Relaxed structures: SrAl2Si2

In SrAl2Si2, every Sr atom was replaced by Ca, Y or Eu. Each began in the structure of SrAl2Si2, and the atoms and the lattice relaxed within its symmetry.

CaAl2Si2 (P-3m1), relaxed in PBE (VASP):
{"group": "P-3m1", "cell": {"a": 4.157, "c": 7.085}, "sites": [["Al", "2d", "1/3", "2/3", 0.6304], ["Ca", "1a", 0, 0, 0], ["Si", "2d", "1/3", "2/3", 0.2638]]}

YAl2Si2 (P-3m1), relaxed in PBE (VASP):
{"group": "P-3m1", "cell": {"a": 4.208, "c": 6.566}, "sites": [["Al", "2d", "1/3", "2/3", 0.645], ["Si", "2d", "1/3", "2/3", 0.2599], ["Y", "1a", 0, 0, 0]]}

EuAl2Si2 (P-3m1), spin-polarized, relaxed in PBE (VASP):
{"group": "P-3m1", "cell": {"a": 4.192, "c": 7.003}, "sites": [["Al", "2d", "1/3", "2/3", 0.6341], ["Eu", "1a", 0, 0, 0], ["Si", "2d", "1/3", "2/3", 0.2648]]}

CaAl2Si2 (P-3m1), held on the lattice of SrAl2Si2, relaxed in PBE (VASP):
{"group": "P-3m1", "cell": {"a": 4.207, "c": 7.435}, "sites": [["Al", "2d", "1/3", "2/3", 0.6272], ["Ca", "1a", 0, 0, 0], ["Si", "2d", "1/3", "2/3", 0.2702]]}
